Relaxed structures: Y2LuScO6

Biaxial strain was applied to Y2LuScO6 in the (0001) plane. Positive strain is tensile. The atoms and the rest of the lattice relaxed, so that the only stress is the imposed one.

Y2LuScO6 (P3m1), -0.75% biaxial strain in the (0001) plane, relaxed in PBE (VASP):
{"group": "P3m1", "cell": {"a": 3.557, "c": 11.674}, "sites": [["Lu", "1c", "2/3", "1/3", 0.8695], ["O", "1a", 0, 0, 0.3257], ["O", "1a", 0, 0, 0.8151], ["O", "1b", "1/3", "2/3", 0.5095], ["O", "1b", "1/3", "2/3", 0.9886], ["O", "1c", "2/3", "1/3", 0.1758], ["O", "1c", "2/3", "1/3", 0.6731], ["Sc", "1a", 0, 0, 0.6327], ["Y", "1a", 0, 0, 0.1229], ["Y", "1c", "2/3", "1/3", 0.3871]]}

Y2LuScO6 (P3m1), +0.75% biaxial strain in the (0001) plane, relaxed in PBE (VASP):
{"group": "P3m1", "cell": {"a": 3.611, "c": 11.481}, "sites": [["Lu", "1c", "2/3", "1/3", 0.8691], ["O", "1a", 0, 0, 0.3267], ["O", "1a", 0, 0, 0.8159], ["O", "1b", "1/3", "2/3", 0.5092], ["O", "1b", "1/3", "2/3", 0.9885], ["O", "1c", "2/3", "1/3", 0.1752], ["O", "1c", "2/3", "1/3", 0.6723], ["Sc", "1a", 0, 0, 0.6328], ["Y", "1a", 0, 0, 0.1237], ["Y", "1c", "2/3", "1/3", 0.3866]]}

Y2LuScO6 (P3m1), +1.5% biaxial strain in the (0001) plane, relaxed in PBE (VASP):
{"group": "P3m1", "cell": {"a": 3.638, "c": 11.386}, "sites": [["Lu", "1c", "2/3", "1/3", 0.8689], ["O", "1a", 0, 0, 0.3272], ["O", "1a", 0, 0, 0.8163], ["O", "1b", "1/3", "2/3", 0.5091], ["O", "1b", "1/3", "2/3", 0.9885], ["O", "1c", "2/3", "1/3", 0.1749], ["O", "1c", "2/3", "1/3", 0.6718], ["Sc", "1a", 0, 0, 0.6328], ["Y", "1a", 0, 0, 0.124], ["Y", "1c", "2/3", "1/3", 0.3865]]}

Y2LuScO6 (P3m1), +1.5% biaxial strain in the (0001) plane, other dimensions held, relaxed in PBE (VASP):
{"group": "P3m1", "cell": {"a": 3.638, "c": 11.577}, "sites": [["Lu", "1c", "2/3", "1/3", 0.8687], ["O", "1a", 0, 0, 0.3266], ["O", "1a", 0, 0, 0.8157], ["O", "1b", "1/3", "2/3", 0.5088], ["O", "1b", "1/3", "2/3", 0.988], ["O", "1c", "2/3", "1/3", 0.1747], ["O", "1c", "2/3", "1/3", 0.6728], ["Sc", "1a", 0, 0, 0.6339], ["Y", "1a", 0, 0, 0.1244], ["Y", "1c", "2/3", "1/3", 0.3863]]}
